Relaxed structures: Mg6IrPd2

One point defect at a time was put into Mg6IrPd2: Mg vacancy (next to 1 Ir, 3 Mg and 3 Pd); Mg vacancy (next to 3 Ir, 7 Mg and 4 Pd); Pd vacancy. The perfect cell has 36 atoms. Its lattice was held, and the atoms relaxed.

Mg6IrPd2 (P-3m1), relaxed in PBEsol:
{"group": "P-3m1", "cell": {"a": 4.544, "c": 8.543}, "sites": [["Ir", "1a", 0, 0, 0], ["Mg", "2c", 0, 0, 0.299], ["Mg", "2d", "1/3", "2/3", 0.0855], ["Mg", "2d", "1/3", "2/3", 0.4373], ["Pd", "2d", "1/3", "2/3", 0.7607]]}

A neutral Mg vacancy (next to 1 Ir, 3 Mg and 3 Pd) in Mg6IrPd2 (P-3m1), 36-atom cell, relaxed in r2SCAN:
{"group": "P3m1", "cell": {"a": 9.115, "c": 8.568}, "sites": [["Ir", "1a", 0, 0, 0.1241], ["Ir", "3d", 0.5002, 0.0004, 0.0055], ["Mg", "1a", 0, 0, 0.7979], ["Mg", "1b", "1/3", "2/3", 0.5222], ["Mg", "1b", "1/3", "2/3", 0.888], ["Mg", "1c", "2/3", "1/3", 0.1007], ["Mg", "1c", "2/3", "1/3", 0.4463], ["Mg", "3d", 0.0133, 0.5066, 0.3088], ["Mg", "3d", 0.1223, 0.2446, 0.387], ["Mg", "3d", 0.1691, 0.3382, 0.0621], ["Mg", "3d", 0.324, 0.162, 0.5808], ["Mg", "3d", 0.3431, 0.1716, 0.9275], ["Mg", "3d", 0.5005, 0.001, 0.7058], ["Pd", "1b", "1/3", "2/3", 0.2029], ["Pd", "1c", "2/3", "1/3", 0.772], ["Pd", "3d", 0.1657, 0.3315, 0.7228], ["Pd", "3d", 0.3454, 0.1727, 0.2487]]}

A neutral Mg vacancy (next to 1 Ir, 3 Mg and 3 Pd) in Mg6IrPd2 (P-3m1), 36-atom cell, relaxed in PBEsol:
{"group": "P3m1", "cell": {"a": 9.088, "c": 8.543}, "sites": [["Ir", "1a", 0, 0, 0.1265], ["Ir", "3d", 0.5003, 0.0007, 0.0065], ["Mg", "1a", 0, 0, 0.797], ["Mg", "1b", "1/3", "2/3", 0.5222], ["Mg", "1b", "1/3", "2/3", 0.8871], ["Mg", "1c", "2/3", "1/3", 0.1007], ["Mg", "1c", "2/3", "1/3", 0.4458], ["Mg", "3d", 0.0138, 0.5069, 0.3101], ["Mg", "3d", 0.1214, 0.2427, 0.3872], ["Mg", "3d", 0.1689, 0.3378, 0.0626], ["Mg", "3d", 0.3241, 0.162, 0.5806], ["Mg", "3d", 0.3424, 0.1712, 0.9267], ["Mg", "3d", 0.5005, 0.001, 0.7058], ["Pd", "1b", "1/3", "2/3", 0.2008], ["Pd", "1c", "2/3", "1/3", 0.773], ["Pd", "3d", 0.1657, 0.3314, 0.7229], ["Pd", "3d", 0.3452, 0.1726, 0.2469]]}

A neutral Mg vacancy (next to 3 Ir, 7 Mg and 4 Pd) in Mg6IrPd2 (P-3m1), 36-atom cell, relaxed in r2SCAN:
{"group": "P3m1", "cell": {"a": 9.115, "c": 8.568}, "sites": [["Ir", "1b", "1/3", "2/3", 0.9911], ["Ir", "3d", 0.3305, 0.1652, 0.0195], ["Mg", "1a", 0, 0, 0.1123], ["Mg", "1b", "1/3", "2/3", 0.2894], ["Mg", "1b", "1/3", "2/3", 0.69], ["Mg", "1c", "2/3", "1/3", 0.5616], ["Mg", "1c", "2/3", "1/3", 0.9278], ["Mg", "3d", 0.0004, 0.5002, 0.1002], ["Mg", "3d", 0.0186, 0.5093, 0.4621], ["Mg", "3d", 0.1289, 0.2578, 0.5466], ["Mg", "3d", 0.1656, 0.3312, 0.9164], ["Mg", "3d", 0.3307, 0.1653, 0.3177], ["Mg", "3d", 0.345, 0.1725, 0.7224], ["Pd", "1a", 0, 0, 0.7797], ["Pd", "1c", "2/3", "1/3", 0.2469], ["Pd", "3d", 0.0021, 0.501, 0.7815], ["Pd", "3d", 0.1701, 0.3403, 0.2389]]}

A neutral Mg vacancy (next to 3 Ir, 7 Mg and 4 Pd) in Mg6IrPd2 (P-3m1), 36-atom cell, relaxed in PBEsol:
{"group": "P3m1", "cell": {"a": 9.088, "c": 8.543}, "sites": [["Ir", "1c", "2/3", "1/3", 0.9919], ["Ir", "3d", 0.1681, 0.3362, 0.019], ["Mg", "1a", 0, 0, 0.5602], ["Mg", "1a", 0, 0, 0.9267], ["Mg", "1b", "1/3", "2/3", 0.1149], ["Mg", "1c", "2/3", "1/3", 0.291], ["Mg", "1c", "2/3", "1/3", 0.6907], ["Mg", "3d", 0.0022, 0.5011, 0.9149], ["Mg", "3d", 0.0814, 0.5407, 0.5432], ["Mg", "3d", 0.1609, 0.3218, 0.7213], ["Mg", "3d", 0.1674, 0.3348, 0.3178], ["Mg", "3d", 0.3337, 0.1668, 0.1019], ["Mg", "3d", 0.3535, 0.1767, 0.4648], ["Pd", "1a", 0, 0, 0.2445], ["Pd", "1b", "1/3", "2/3", 0.7821], ["Pd", "3d", 0.335, 0.1675, 0.7847], ["Pd", "3d", 0.5032, 0.0064, 0.2366]]}

A neutral Pd vacancy in Mg6IrPd2 (P-3m1), 36-atom cell, relaxed in r2SCAN:
{"group": "P3m1", "cell": {"a": 9.115, "c": 8.568}, "sites": [["Ir", "1b", "1/3", "2/3", 0.0104], ["Ir", "3d", 0.3358, 0.1679, 0.999], ["Mg", "1a", 0, 0, 0.0685], ["Mg", "1a", 0, 0, 0.4451], ["Mg", "1b", "1/3", "2/3", 0.3102], ["Mg", "1b", "1/3", "2/3", 0.7135], ["Mg", "1c", "2/3", "1/3", 0.5912], ["Mg", "1c", "2/3", "1/3", 0.9274], ["Mg", "3d", 0.0003, 0.5002, 0.0868], ["Mg", "3d", 0.1692, 0.3384, 0.9125], ["Mg", "3d", 0.1766, 0.3533, 0.5481], ["Mg", "3d", 0.3111, 0.1556, 0.7024], ["Mg", "3d", 0.3247, 0.1623, 0.2965], ["Mg", "3d", 0.5086, 0.0172, 0.4347], ["Pd", "1c", "2/3", "1/3", 0.2633], ["Pd", "3d", 0.1674, 0.3348, 0.2312], ["Pd", "3d", 0.5026, 0.0053, 0.7588]]}

A neutral Pd vacancy in Mg6IrPd2 (P-3m1), 36-atom cell, relaxed in PBEsol:
{"group": "P3m1", "cell": {"a": 9.088, "c": 8.543}, "sites": [["Ir", "1c", "2/3", "1/3", 0.0113], ["Ir", "3d", 0.1653, 0.3307, 0.999], ["Mg", "1a", 0, 0, 0.5932], ["Mg", "1a", 0, 0, 0.9281], ["Mg", "1b", "1/3", "2/3", 0.0678], ["Mg", "1b", "1/3", "2/3", 0.4464], ["Mg", "1c", "2/3", "1/3", 0.3114], ["Mg", "1c", "2/3", "1/3", 0.7137], ["Mg", "3d", 0.1713, 0.3426, 0.2969], ["Mg", "3d", 0.1788, 0.3575, 0.7019], ["Mg", "3d", 0.3151, 0.1576, 0.4349], ["Mg", "3d", 0.3334, 0.1667, 0.0873], ["Mg", "3d", 0.5027, 0.0054, 0.9114], ["Mg", "3d", 0.5101, 0.0202, 0.5473], ["Pd", "1a", 0, 0, 0.2638], ["Pd", "3d", 0.3273, 0.1636, 0.7596], ["Pd", "3d", 0.501, 0.002, 0.2294]]}
